Relaxed structures: In4TeSeS2

In In4TeSeS2, every In atom was replaced by Al or Ga. Each began in the structure of In4TeSeS2, and the atoms and the lattice relaxed within its symmetry.

In4TeSeS2 (R3m), relaxed in r2SCAN+D3(BJ) (our DFT code):
{"group": "R3m", "cell": {"a": 4.027, "c": 50.372}, "sites": [["In", "3a", 0, 0, 0.0013], ["In", "3a", 0, 0, 0.0567], ["In", "3a", 0, 0, 0.4965], ["In", "3a", 0, 0, 0.5516], ["S", "3a", 0, 0, 0.3131], ["S", "3a", 0, 0, 0.8084], ["Se", "3a", 0, 0, 0.4149], ["Te", "3a", 0, 0, 0.9152]]}

In4TeSeS2 (R3m), relaxed in rVV10 (our DFT code):
{"group": "R3m", "cell": {"a": 4.115, "c": 49.903}, "sites": [["In", "3a", 0, 0, 0.0005], ["In", "3a", 0, 0, 0.0574], ["In", "3a", 0, 0, 0.4957], ["In", "3a", 0, 0, 0.5524], ["S", "3a", 0, 0, 0.3119], ["S", "3a", 0, 0, 0.8071], ["Se", "3a", 0, 0, 0.4162], ["Te", "3a", 0, 0, 0.9166]]}

In4TeSeS2 (R3m), relaxed in vdW-DF3-opt2 (Quantum ESPRESSO):
{"group": "R3m", "cell": {"a": 4.05, "c": 49.796}, "sites": [["In", "3a", 0, 0, 0.0008], ["In", "3a", 0, 0, 0.0571], ["In", "3a", 0, 0, 0.4961], ["In", "3a", 0, 0, 0.5521], ["S", "3a", 0, 0, 0.3119], ["S", "3a", 0, 0, 0.8073], ["Se", "3a", 0, 0, 0.416], ["Te", "3a", 0, 0, 0.9164]]}

In4TeSeS2 (R3m), relaxed in HSE06+D3(BJ) (our DFT code):
{"group": "R3m", "cell": {"a": 3.985, "c": 48.916}, "sites": [["In", "3a", 0, 0, 0.0004], ["In", "3a", 0, 0, 0.057], ["In", "3a", 0, 0, 0.496], ["In", "3a", 0, 0, 0.5524], ["S", "3a", 0, 0, 0.3117], ["S", "3a", 0, 0, 0.8074], ["Se", "3a", 0, 0, 0.4159], ["Te", "3a", 0, 0, 0.9168]]}

Al4TeSeS2 (R3m), relaxed in r2SCAN+D3(BJ) (our DFT code):
{"group": "R3m", "cell": {"a": 3.739, "c": 49.1}, "sites": [["Al", "3a", 0, 0, 0.4498], ["Al", "3a", 0, 0, 0.5021], ["Al", "3a", 0, 0, 0.945], ["Al", "3a", 0, 0, 0.9974], ["S", "3a", 0, 0, 0.1883], ["S", "3a", 0, 0, 0.6836], ["Se", "3a", 0, 0, 0.5885], ["Te", "3a", 0, 0, 0.0875]]}

Al4TeSeS2 (R3m), relaxed in rVV10 (our DFT code):
{"group": "R3m", "cell": {"a": 3.8, "c": 48.84}, "sites": [["Al", "3a", 0, 0, 0.0023], ["Al", "3a", 0, 0, 0.0552], ["Al", "3a", 0, 0, 0.4975], ["Al", "3a", 0, 0, 0.5504], ["S", "3a", 0, 0, 0.3158], ["S", "3a", 0, 0, 0.8111], ["Se", "3a", 0, 0, 0.4123], ["Te", "3a", 0, 0, 0.9131]]}

Al4TeSeS2 (R3m), relaxed in vdW-DF3-opt2 (Quantum ESPRESSO):
{"group": "R3m", "cell": {"a": 3.754, "c": 48.733}, "sites": [["Al", "3a", 0, 0, 0.0023], ["Al", "3a", 0, 0, 0.0551], ["Al", "3a", 0, 0, 0.4977], ["Al", "3a", 0, 0, 0.5504], ["S", "3a", 0, 0, 0.3155], ["S", "3a", 0, 0, 0.8109], ["Se", "3a", 0, 0, 0.4124], ["Te", "3a", 0, 0, 0.9134]]}

Al4TeSeS2 (R3m), relaxed in HSE06+D3(BJ) (our DFT code):
{"group": "R3m", "cell": {"a": 3.698, "c": 47.856}, "sites": [["Al", "3a", 0, 0, 0.4492], ["Al", "3a", 0, 0, 0.5024], ["Al", "3a", 0, 0, 0.9448], ["Al", "3a", 0, 0, 0.9982], ["S", "3a", 0, 0, 0.1892], ["S", "3a", 0, 0, 0.685], ["Se", "3a", 0, 0, 0.5874], ["Te", "3a", 0, 0, 0.086]]}

Ga4TeSeS2 (R3m), relaxed in r2SCAN+D3(BJ) (our DFT code):
{"group": "R3m", "cell": {"a": 3.756, "c": 48.024}, "sites": [["Ga", "3a", 0, 0, 0.4505], ["Ga", "3a", 0, 0, 0.501], ["Ga", "3a", 0, 0, 0.9457], ["Ga", "3a", 0, 0, 0.9964], ["S", "3a", 0, 0, 0.1883], ["S", "3a", 0, 0, 0.6837], ["Se", "3a", 0, 0, 0.5885], ["Te", "3a", 0, 0, 0.0882]]}

Ga4TeSeS2 (R3m), relaxed in rVV10 (our DFT code):
{"group": "R3m", "cell": {"a": 3.843, "c": 47.793}, "sites": [["Ga", "3a", 0, 0, 0.003], ["Ga", "3a", 0, 0, 0.0549], ["Ga", "3a", 0, 0, 0.4983], ["Ga", "3a", 0, 0, 0.55], ["S", "3a", 0, 0, 0.3152], ["S", "3a", 0, 0, 0.8105], ["Se", "3a", 0, 0, 0.4127], ["Te", "3a", 0, 0, 0.9129]]}

Ga4TeSeS2 (R3m), relaxed in vdW-DF3-opt2 (Quantum ESPRESSO):
{"group": "R3m", "cell": {"a": 3.783, "c": 47.48}, "sites": [["Ga", "3a", 0, 0, 0.4501], ["Ga", "3a", 0, 0, 0.5015], ["Ga", "3a", 0, 0, 0.9452], ["Ga", "3a", 0, 0, 0.9968], ["S", "3a", 0, 0, 0.1895], ["S", "3a", 0, 0, 0.6849], ["Se", "3a", 0, 0, 0.5873], ["Te", "3a", 0, 0, 0.087]]}

Ga4TeSeS2 (R3m), relaxed in HSE06+D3(BJ) (our DFT code):
{"group": "R3m", "cell": {"a": 3.727, "c": 46.83}, "sites": [["Ga", "3a", 0, 0, 0.4498], ["Ga", "3a", 0, 0, 0.5015], ["Ga", "3a", 0, 0, 0.9453], ["Ga", "3a", 0, 0, 0.9973], ["S", "3a", 0, 0, 0.1893], ["S", "3a", 0, 0, 0.6852], ["Se", "3a", 0, 0, 0.5874], ["Te", "3a", 0, 0, 0.0866]]}
